Relaxed structures: MgRh4Zn3

Films of MgRh4Zn3 with (11-20) faces were cut to different thicknesses. Each has the bulk's composition, and bare surfaces. Indices refer to the conventional cell of the ordered crystal (R-3m). On the cubic axes of the simpler crystal in which Mg and Zn aren't told apart, (11-20) is of the type {110}. The in-plane lattice was held at the bulk's, and all atoms relaxed.

MgRh4Zn3 (R-3m), relaxed in r2SCAN+rVV10:
{"group": "R-3m", "cell": {"a": 4.239, "c": 20.754}, "sites": [["Mg", "3a", 0, 0, 0], ["Rh", "6c", 0, 0, 0.1273], ["Rh", "6c", 0, 0, 0.3772], ["Zn", "3b", 0, 0, 0.5], ["Zn", "6c", 0, 0, 0.2512]]}

The (11-20) surface of MgRh4Zn3 (R-3m), 4.2 Å film, relaxed in r2SCAN:
16
Lattice="7.3656 -0.0001 0 -2.458 6.948 0 0 0 15.1194" pbc="T T F"
Mg -1.229 3.474 6.099
Zn 3.683 0 6.326
Zn 1.223 1.747 6.381
Zn 3.684 5.201 6.381
Rh 6.196 0.789 6.748
Rh 3.611 2.615 6.667
Rh 1.296 4.333 6.667
Rh -1.288 6.159 6.748
Rh -0.059 2.685 8.372
Rh 4.967 4.263 8.372
Rh 2.525 0.859 8.453
Rh 2.382 6.089 8.453
Zn 4.913 1.727 8.738
Zn -0.006 5.221 8.738
Zn 2.454 3.474 8.794
Mg 0 0 9.02

The (11-20) surface of MgRh4Zn3 (R-3m), 4.2 Å film, relaxed in PBEsol:
16
Lattice="7.338 0 0 -2.4487 6.9216 0 0 0 15.1194" pbc="T T F"
Mg -1.224 3.461 6.03
Zn 3.669 0 6.305
Zn 1.231 1.741 6.342
Zn 3.658 5.18 6.342
Rh 3.605 2.608 6.698
Rh 1.285 4.313 6.698
Rh 6.189 0.783 6.796
Rh -1.299 6.138 6.796
Rh -0.075 2.678 8.324
Rh 4.964 4.244 8.324
Rh 2.509 0.853 8.421
Rh 2.38 6.069 8.421
Zn 4.883 1.72 8.778
Zn 2.445 3.461 8.815
Zn 0.007 5.202 8.778
Mg 0 0 9.089

The (11-20) surface of MgRh4Zn3 (R-3m), 6.4 Å film, relaxed in r2SCAN:
24
Lattice="7.3656 -0.0001 0 -2.458 6.948 0 0 0 17.2388" pbc="T T F"
Zn 3.683 0 6.409
Mg -1.229 3.474 6.353
Rh 6.118 0.791 6.543
Zn 1.182 1.761 6.499
Zn 3.726 5.187 6.499
Rh -1.21 6.157 6.543
Rh 3.607 2.565 6.609
Rh 1.301 4.383 6.609
Mg 0 0 8.619
Rh 2.53 0.869 8.619
Zn 4.974 1.725 8.619
Rh 0.018 2.652 8.619
Zn 2.454 3.474 8.619
Rh 4.889 4.296 8.619
Zn -0.067 5.223 8.619
Rh 2.377 6.079 8.619
Rh 3.607 2.565 10.63
Rh 1.301 4.383 10.63
Rh 6.118 0.791 10.696
Zn 1.182 1.761 10.74
Zn 3.726 5.187 10.74
Rh -1.21 6.157 10.696
Zn 3.683 0 10.83
Mg -1.229 3.474 10.886

The (11-20) surface of MgRh4Zn3 (R-3m), 6.4 Å film, relaxed in PBEsol:
24
Lattice="7.338 0 0 -2.4487 6.9216 0 0 0 17.2388" pbc="T T F"
Mg -1.224 3.461 6.322
Zn 3.669 0 6.408
Zn 1.179 1.756 6.503
Zn 3.711 5.166 6.503
Rh 6.097 0.788 6.554
Rh 3.595 2.557 6.623
Rh 1.294 4.365 6.623
Rh -1.208 6.133 6.554
Mg 0 0 8.619
Rh 2.525 0.865 8.619
Zn 4.957 1.716 8.619
Rh 0.01 2.65 8.619
Zn 2.445 3.461 8.619
Rh 4.879 4.271 8.619
Zn -0.067 5.206 8.619
Rh 2.364 6.057 8.619
Rh 3.595 2.557 10.616
Rh 1.294 4.365 10.616
Rh 6.097 0.788 10.685
Zn 1.179 1.756 10.736
Zn 3.711 5.166 10.736
Rh -1.208 6.133 10.685
Zn 3.669 0 10.831
Mg -1.224 3.461 10.917

The (11-20) surface of MgRh4Zn3 (R-3m), 8.5 Å film, relaxed in r2SCAN:
32
Lattice="7.3656 -0.0001 0 -2.458 6.948 0 0 0 19.3582" pbc="T T F"
Mg -1.229 3.474 6.291
Zn 3.683 0 6.456
Zn 1.194 1.747 6.461
Zn 3.713 5.201 6.461
Rh 6.126 0.805 6.554
Rh 3.61 2.58 6.626
Rh 1.297 4.368 6.626
Rh -1.219 6.143 6.554
Rh 2.498 0.892 8.617
Zn 4.962 1.72 8.643
Rh 0.026 2.642 8.555
Rh 4.881 4.306 8.555
Zn -0.055 5.228 8.643
Rh 2.41 6.056 8.617
Mg 0 0 8.671
Zn 2.454 3.474 8.681
Zn 3.683 0 10.678
Zn 1.174 1.754 10.715
Rh 3.639 2.582 10.741
Mg -1.229 3.474 10.688
Rh 1.269 4.366 10.741
Zn 3.733 5.194 10.715
Rh 6.11 0.832 10.803
Rh -1.203 6.116 10.803
Rh 2.526 0.894 12.733
Rh 2.381 6.054 12.733
Rh 0.01 2.669 12.805
Rh 4.897 4.279 12.805
Zn 4.942 1.727 12.897
Zn 2.454 3.474 12.903
Zn -0.035 5.221 12.897
Mg 0 0 13.068

The (11-20) surface of MgRh4Zn3 (R-3m), 8.5 Å film, relaxed in PBEsol:
32
Lattice="7.338 0 0 -2.4487 6.9216 0 0 0 19.3582" pbc="T T F"
Mg -1.224 3.461 6.223
Zn 3.669 0 6.43
Zn 1.2 1.735 6.429
Zn 3.69 5.186 6.429
Rh 6.107 0.806 6.6
Rh -1.218 6.116 6.6
Rh 3.602 2.572 6.665
Rh 1.288 4.349 6.665
Rh 0.024 2.637 8.511
Rh 4.865 4.285 8.511
Rh 2.489 0.891 8.592
Rh 2.4 6.031 8.592
Mg 0 0 8.714
Zn 4.946 1.709 8.684
Zn 2.445 3.461 8.715
Zn -0.056 5.212 8.684
Zn 3.669 0 10.643
Mg -1.224 3.461 10.644
Zn 1.168 1.751 10.675
Zn 3.721 5.17 10.675
Rh 6.09 0.824 10.848
Rh 3.625 2.57 10.766
Rh 1.265 4.352 10.766
Rh -1.2 6.098 10.848
Rh 2.512 0.889 12.693
Rh 2.377 6.033 12.693
Rh 0.007 2.655 12.758
Rh 4.882 4.267 12.758
Zn 4.914 1.725 12.929
Zn 2.445 3.461 12.928
Zn -0.025 5.196 12.929
Mg 0 0 13.135

The (11-20) surface of MgRh4Zn3 (R-3m), 10.6 Å film, relaxed in r2SCAN:
40
Lattice="7.3656 -0.0001 0 -2.458 6.948 0 0 0 21.4776" pbc="T T F"
Mg -1.229 3.474 6.307
Zn 3.683 0 6.472
Rh 6.125 0.804 6.536
Zn 1.194 1.747 6.484
Zn 3.714 5.201 6.484
Rh -1.217 6.144 6.536
Rh 3.6 2.587 6.603
Rh 1.308 4.361 6.603
Mg 0 0 8.638
Rh 2.503 0.885 8.64
Zn 4.951 1.73 8.606
Rh 0.023 2.64 8.576
Rh 4.885 4.308 8.576
Zn -0.043 5.218 8.606
Rh 2.405 6.062 8.64
Zn 2.454 3.474 8.676
Zn 3.683 0 10.739
Rh 6.09 0.845 10.739
Zn 1.181 1.751 10.739
Rh 3.655 2.571 10.739
Mg -1.229 3.474 10.739
Rh 1.253 4.377 10.739
Zn 3.726 5.197 10.739
Rh -1.183 6.103 10.739
Mg 0 0 12.839
Rh 2.503 0.885 12.838
Zn 2.454 3.474 12.801
Rh 2.405 6.062 12.838
Zn 4.951 1.73 12.871
Rh 0.023 2.64 12.901
Rh 4.885 4.308 12.901
Zn -0.043 5.218 12.871
Rh 6.125 0.804 14.942
Rh 3.6 2.587 14.874
Rh 1.308 4.361 14.874
Rh -1.217 6.144 14.942
Zn 3.683 0 15.005
Zn 1.194 1.747 14.994
Zn 3.714 5.201 14.994
Mg -1.229 3.474 15.17

The (11-20) surface of MgRh4Zn3 (R-3m), 10.6 Å film, relaxed in PBEsol:
40
Lattice="7.338 0 0 -2.4487 6.9216 0 0 0 21.4776" pbc="T T F"
Mg -1.224 3.461 6.275
Zn 3.669 0 6.475
Zn 1.193 1.737 6.482
Zn 3.697 5.185 6.482
Rh 6.103 0.802 6.562
Rh 3.586 2.579 6.634
Rh 1.303 4.342 6.634
Rh -1.214 6.119 6.562
Rh 2.495 0.884 8.644
Zn 4.934 1.722 8.623
Rh 0.021 2.635 8.567
Rh 4.869 4.287 8.567
Zn -0.044 5.2 8.623
Rh 2.395 6.037 8.644
Mg 0 0 8.654
Zn 2.445 3.461 8.694
Zn 3.669 0 10.739
Rh 6.063 0.837 10.739
Zn 1.169 1.751 10.739
Rh 3.638 2.557 10.739
Mg -1.224 3.461 10.739
Rh 1.251 4.365 10.739
Zn 3.721 5.171 10.739
Rh -1.174 6.085 10.739
Mg 0 0 12.824
Rh 2.495 0.884 12.834
Zn 2.445 3.461 12.783
Rh 2.395 6.037 12.834
Zn 4.934 1.722 12.855
Rh 0.021 2.635 12.91
Rh 4.869 4.287 12.91
Zn -0.044 5.2 12.855
Rh 3.586 2.579 14.843
Rh 1.303 4.342 14.843
Rh 6.103 0.802 14.915
Rh -1.214 6.119 14.915
Zn 3.669 0 15.002
Zn 1.193 1.737 14.996
Zn 3.697 5.185 14.996
Mg -1.224 3.461 15.202

The (11-20) surface of MgRh4Zn3 (R-3m), 10.6 Å film, relaxed in r2SCAN+rVV10:
40
Lattice="7.3381 -0.0001 0 -2.4489 6.9222 0 0 0 21.4776" pbc="T T F"
Mg -1.224 3.461 6.301
Zn 3.669 0 6.482
Rh 6.103 0.802 6.549
Zn 1.191 1.74 6.491
Zn 3.698 5.182 6.491
Rh -1.213 6.12 6.549
Rh 3.589 2.578 6.616
Rh 1.301 4.344 6.616
Mg 0 0 8.646
Rh 2.492 0.882 8.647
Zn 4.931 1.724 8.616
Rh 0.021 2.63 8.58
Rh 4.868 4.292 8.58
Zn -0.042 5.198 8.616
Rh 2.397 6.04 8.647
Zn 2.445 3.461 8.684
Zn 3.669 0 10.739
Rh 6.068 0.842 10.739
Zn 1.176 1.746 10.739
Rh 3.641 2.562 10.739
Mg -1.224 3.461 10.739
Rh 1.248 4.36 10.739
Zn 3.713 5.176 10.739
Rh -1.179 6.08 10.739
Mg 0 0 12.832
Rh 2.492 0.882 12.831
Zn 2.445 3.461 12.794
Rh 2.397 6.04 12.831
Zn 4.931 1.724 12.862
Rh 0.021 2.63 12.897
Rh 4.868 4.292 12.897
Zn -0.042 5.198 12.862
Rh 6.103 0.802 14.928
Rh 3.589 2.578 14.862
Rh 1.301 4.344 14.862
Rh -1.213 6.12 14.928
Zn 3.669 0 14.995
Zn 1.191 1.74 14.987
Zn 3.698 5.182 14.987
Mg -1.224 3.461 15.177
